Relaxed structures: ScTe2

In ScTe2, a fraction x of the Sc atoms was replaced by Y. Every composition used one cell of 12 atoms with 4 of these sites, and the atoms and the lattice relaxed.

ScTe2 (C2/m), relaxed in r2SCAN (VASP):
{"group": "C2/m", "cell": {"a": 7.165, "b": 13.845, "c": 4.013, "beta": 123.79}, "sites": [["Sc", "4g", 0, 0.3647, 0], ["Te", "4h", 0, 0.2144, 0.5], ["Te", "4i", 0.2477, 0.5, 0.7441]]}

YSc3Te8 (C2), relaxed in PBEsol (VASP):
{"group": "C2", "cell": {"a": 7.111, "b": 13.697, "c": 7.146, "beta": 112.53}, "sites": [["Sc", "2a", 0, 0.3669, 0], ["Sc", "2a", 0, 0.6348, 0], ["Sc", "2b", 0, 0.1338, 0.5], ["Te", "4c", 0.1202, 0.5039, 0.3703], ["Te", "4c", 0.1283, 0.0013, 0.8775], ["Te", "4c", 0.2386, 0.2071, 0.2403], ["Te", "4c", 0.2457, 0.2876, 0.7533], ["Y", "2b", 0, 0.8647, 0.5]]}

YScTe4 (C2/c), relaxed in PBEsol (VASP):
{"group": "C2/c", "cell": {"a": 7.185, "b": 13.841, "c": 7.175, "beta": 111.9}, "sites": [["Sc", "4e", 0, 0.3839, 0.25], ["Te", "8f", 0.1261, 0.2476, 0.6261], ["Te", "8f", 0.2341, 0.4585, 0.993], ["Y", "4e", 0, 0.1128, 0.25]]}

Y3ScTe8 (C2), relaxed in PBEsol (VASP):
{"group": "C2", "cell": {"a": 7.204, "b": 14.021, "c": 7.247, "beta": 111.52}, "sites": [["Sc", "2b", 0, 0.1348, 0.5], ["Te", "4c", 0.1198, 0.0014, 0.8706], ["Te", "4c", 0.1271, 0.5034, 0.3768], ["Te", "4c", 0.2381, 0.2893, 0.7392], ["Te", "4c", 0.2455, 0.2053, 0.2531], ["Y", "2a", 0, 0.3648, 0], ["Y", "2a", 0, 0.6375, 0], ["Y", "2b", 0, 0.8638, 0.5]]}

YTe2 (C2/m), relaxed in r2SCAN (VASP):
{"group": "C2/m", "cell": {"a": 7.36, "b": 14.518, "c": 4.235, "beta": 124.88}, "sites": [["Te", "4h", 0, 0.2108, 0.5], ["Te", "4i", 0.2484, 0.5, 0.7452], ["Y", "4g", 0, 0.3618, 0]]}

YTe2 (C2/m), relaxed in PBEsol (VASP):
{"group": "C2/m", "cell": {"a": 7.256, "b": 14.178, "c": 4.113, "beta": 124.23}, "sites": [["Te", "4h", 0, 0.207, 0.5], ["Te", "4i", 0.2494, 0, 0.2524], ["Y", "4g", 0, 0.3635, 0]]}
